Crystal record: SrMgAu2Ga2 (P-3m1)

The starting structure is a calculated one from the Alexandria database (agm004753668).

r2SCAN: meta-GGA DFT (our DFT code), gave the structure
HSE06: hybrid DFT (our DFT code), relaxed for itself

Computing times, on virtual CPUs of a shared AMD EPYC server
Method | k-points | One run
r2SCAN (our DFT code) | 9×9×5 | 35 s on 1 CPU
r2SCAN+SOC (our DFT code) | 9×9×5 | 86 s on 1 CPU
MS0 (VASP) | 9×9×5 | not given
HSE06 (our DFT code) | 7×7×4 | 41 s on 4 CPUs
One run is the wall time to compute the 6-atom cell from scratch, at fixed geometry with those k-points, plus any analysis of its bands, orbitals and charges, which differs between methods.

The plasma energy is the unscreened one, from the bands' slopes on the Fermi surface, which was sampled on a fine grid of its own, and not on the k-mesh. It is not the plasmon's energy, which is shifted by transitions between bands. Among metals that have been measured, Drude fits to optical data mostly come within 10% of such values for simple and noble metals. They are up to about 40% lower for transition metals and their compounds, and lower still for strongly correlated ones. The mean over directions is a root mean square, and can be far from the value in any one direction: here the values in the basal plane and along c differ by a factor of up to 3.1. Spin-orbit coupling can matter with Au: in tests on metals with 5d elements, it lowered the plasma energy by 5% typically and 17% at most. The resistivity is only the part that phonons cause in a perfect, ordered crystal, by the Boltzmann equation with harmonic phonons and no thermal expansion. In tests, half of 74 compounds measured 1.1 to 2 times r2SCAN's value, or 1.2 to 2.1 times PBEsol's, in part from their defects. A quarter measured more, carbides often several times as much, and a few about a third less than was computed. Spin-orbit coupling is left out, and can matter with Au: in tests with Ta, W, Re, Ir and Pt, leaving it out put the resistivity 4 to 36% low. The mean over directions is the inverse of the mean conductivity, and is near a polycrystal's value. HSE06 tends to make a metal's bands too wide and its moments too large, so a GGA is often nearer to measurement.

The crystal is trigonal, P-3m1 (No. 164), with a = 4.466 Å, c = 7.434 Å. Its sites are Mg 1b (0, 0, 1/2); Ga 2d (2/3, 1/3, 0.301); Sr 1a (0, 0, 0); Au 2d (1/3, 2/3, 0.312).

At 0 K, r2SCAN finds no imaginary vibration in a supercell of 192 atoms.

Property | r2SCAN | HSE06
Formation energy (eV/atom) | −0.643 | −0.606
Volume per atom (Å³) | 21.40 | 21.68
Resistivity from phonons at 300 K (mean over directions), in μΩ cm | 13.7 | n/a
Drude plasma energy (mean over directions), in eV | 5.59 | n/a

It has no band gap in r2SCAN. It has none in HSE06 either.